Relaxed structures: Co2MnGa

In Co2MnGa, one Ga atom in 8 was replaced by Ge or Pb. All runs used one cell of 32 atoms, in which the atoms and the lattice relaxed.

Co2MnGa (Fm-3m), spin-polarized, relaxed in LDA (our DFT code):
{"group": "Fm-3m", "cell": {"a": 5.571}, "sites": [["Co", "8c", 0.25, 0.25, 0.25], ["Ga", "4b", 0, 0, 0.5], ["Mn", "4a", 0, 0, 0]]}

Ge substituting for Ga in Co2MnGa (Fm-3m), 1 in 8, spin-polarized, relaxed in r2SCAN (our DFT code):
{"group": "Fm-3m", "cell": {"a": 11.354}, "sites": [["Co", "32f", 0.124, 0.124, 0.376], ["Co", "32f", 0.125, 0.125, 0.125], ["Ga", "4a", 0, 0, 0], ["Ga", "24d", 0, 0.25, 0.25], ["Ge", "4b", 0, 0, 0.5], ["Mn", "8c", 0.25, 0.25, 0.25], ["Mn", "24e", 0, 0, 0.2488]]}

Ge substituting for Ga in Co2MnGa (Fm-3m), 1 in 8, spin-polarized, relaxed in PBEsol (VASP):
{"group": "Fm-3m", "cell": {"a": 11.27}, "sites": [["Co", "32f", 0.124, 0.124, 0.376], ["Co", "32f", 0.1251, 0.1251, 0.1251], ["Ga", "4a", 0, 0, 0], ["Ga", "24d", 0, 0.25, 0.25], ["Ge", "4b", 0, 0, 0.5], ["Mn", "8c", 0.25, 0.25, 0.25], ["Mn", "24e", 0, 0, 0.2487]]}

Ge substituting for Ga in Co2MnGa (Fm-3m), 1 in 8, spin-polarized, relaxed in LDA (our DFT code):
{"group": "Fm-3m", "cell": {"a": 11.147}, "sites": [["Co", "32f", 0.124, 0.124, 0.376], ["Co", "32f", 0.1251, 0.1251, 0.1251], ["Ga", "4a", 0, 0, 0], ["Ga", "24d", 0, 0.25, 0.25], ["Ge", "4b", 0, 0, 0.5], ["Mn", "8c", 0.25, 0.25, 0.25], ["Mn", "24e", 0, 0, 0.2486]]}

Pb substituting for Ga in Co2MnGa (Fm-3m), 1 in 8, spin-polarized, relaxed in r2SCAN (our DFT code):
{"group": "Fm-3m", "cell": {"a": 11.463}, "sites": [["Co", "32f", 0.1254, 0.1254, 0.1254], ["Co", "32f", 0.1296, 0.1296, 0.3704], ["Ga", "4a", 0, 0, 0], ["Ga", "24d", 0, 0.25, 0.25], ["Mn", "8c", 0.25, 0.25, 0.25], ["Mn", "24e", 0, 0, 0.2462], ["Pb", "4b", 0, 0, 0.5]]}

Pb substituting for Ga in Co2MnGa (Fm-3m), 1 in 8, spin-polarized, relaxed in PBEsol (VASP):
{"group": "Fm-3m", "cell": {"a": 11.366}, "sites": [["Co", "32f", 0.1251, 0.1251, 0.1251], ["Co", "32f", 0.1298, 0.1298, 0.3702], ["Ga", "4a", 0, 0, 0], ["Ga", "24d", 0, 0.25, 0.25], ["Mn", "8c", 0.25, 0.25, 0.25], ["Mn", "24e", 0, 0, 0.2465], ["Pb", "4b", 0, 0, 0.5]]}

Pb substituting for Ga in Co2MnGa (Fm-3m), 1 in 8, spin-polarized, relaxed in LDA (our DFT code):
{"group": "Fm-3m", "cell": {"a": 11.241}, "sites": [["Co", "32f", 0.1251, 0.1251, 0.1251], ["Co", "32f", 0.13, 0.13, 0.37], ["Ga", "4a", 0, 0, 0], ["Ga", "24d", 0, 0.25, 0.25], ["Mn", "8c", 0.25, 0.25, 0.25], ["Mn", "24e", 0, 0, 0.2465], ["Pb", "4b", 0, 0, 0.5]]}
